Relaxed structures: HfZr2TiN4

In HfZr2TiN4, every Hf atom was replaced by Nb or Ta. Each began in the structure of HfZr2TiN4, and the atoms and the lattice relaxed within its symmetry.

HfZr2TiN4 (P4/mmm), relaxed in PBEsol (our DFT code):
{"group": "P4/mmm", "cell": {"a": 4.471, "c": 4.471}, "sites": [["Hf", "1d", 0.5, 0.5, 0.5], ["N", "1a", 0, 0, 0], ["N", "1c", 0.5, 0.5, 0], ["N", "2e", 0, 0.5, 0.5], ["Ti", "1b", 0, 0, 0.5], ["Zr", "2f", 0, 0.5, 0]]}

HfZr2TiN4 (P4/mmm), relaxed in RPBE (SIESTA):
{"group": "P4/mmm", "cell": {"a": 4.545, "c": 4.545}, "sites": [["Hf", "1d", 0.5, 0.5, 0.5], ["N", "1a", 0, 0, 0], ["N", "1c", 0.5, 0.5, 0], ["N", "2e", 0, 0.5, 0.5], ["Ti", "1b", 0, 0, 0.5], ["Zr", "2f", 0, 0.5, 0]]}

NbZr2TiN4 (P4/mmm), relaxed in r2SCAN (our DFT code):
{"group": "P4/mmm", "cell": {"a": 4.468, "c": 4.471}, "sites": [["N", "1a", 0, 0, 0], ["N", "1c", 0.5, 0.5, 0], ["N", "2e", 0, 0.5, 0.5], ["Nb", "1d", 0.5, 0.5, 0.5], ["Ti", "1b", 0, 0, 0.5], ["Zr", "2f", 0, 0.5, 0]]}

TaZr2TiN4 (P4/mmm), relaxed in PBE (VASP):
{"group": "P4/mmm", "cell": {"a": 4.475, "c": 4.478}, "sites": [["N", "1a", 0, 0, 0], ["N", "1c", 0.5, 0.5, 0], ["N", "2e", 0, 0.5, 0.5], ["Ta", "1d", 0.5, 0.5, 0.5], ["Ti", "1b", 0, 0, 0.5], ["Zr", "2f", 0, 0.5, 0]]}

TaZr2TiN4 (P4/mmm), relaxed in r2SCAN (our DFT code):
{"group": "P4/mmm", "cell": {"a": 4.46, "c": 4.464}, "sites": [["N", "1a", 0, 0, 0], ["N", "1c", 0.5, 0.5, 0], ["N", "2e", 0, 0.5, 0.5], ["Ta", "1d", 0.5, 0.5, 0.5], ["Ti", "1b", 0, 0, 0.5], ["Zr", "2f", 0, 0.5, 0]]}

TaZr2TiN4 (P4/mmm), relaxed in RPBE (SIESTA):
{"group": "P4/mmm", "cell": {"a": 4.504, "c": 4.507}, "sites": [["N", "1a", 0, 0, 0], ["N", "1c", 0.5, 0.5, 0], ["N", "2e", 0, 0.5, 0.5], ["Ta", "1d", 0.5, 0.5, 0.5], ["Ti", "1b", 0, 0, 0.5], ["Zr", "2f", 0, 0.5, 0]]}

TaZr2TiN4 (P4/mmm), held on the lattice of HfZr2TiN4, relaxed in PBEsol (our DFT code):
{"group": "P4/mmm", "cell": {"a": 4.471, "c": 4.471}, "sites": [["N", "1a", 0, 0, 0], ["N", "1c", 0.5, 0.5, 0], ["N", "2e", 0, 0.5, 0.5], ["Ta", "1d", 0.5, 0.5, 0.5], ["Ti", "1b", 0, 0, 0.5], ["Zr", "2f", 0, 0.5, 0]]}

TaZr2TiN4 (P4/mmm), held on the lattice of HfZr2TiN4, relaxed in r2SCAN (our DFT code):
{"group": "P4/mmm", "cell": {"a": 4.501, "c": 4.501}, "sites": [["N", "1a", 0, 0, 0], ["N", "1c", 0.5, 0.5, 0], ["N", "2e", 0, 0.5, 0.5], ["Ta", "1d", 0.5, 0.5, 0.5], ["Ti", "1b", 0, 0, 0.5], ["Zr", "2f", 0, 0.5, 0]]}
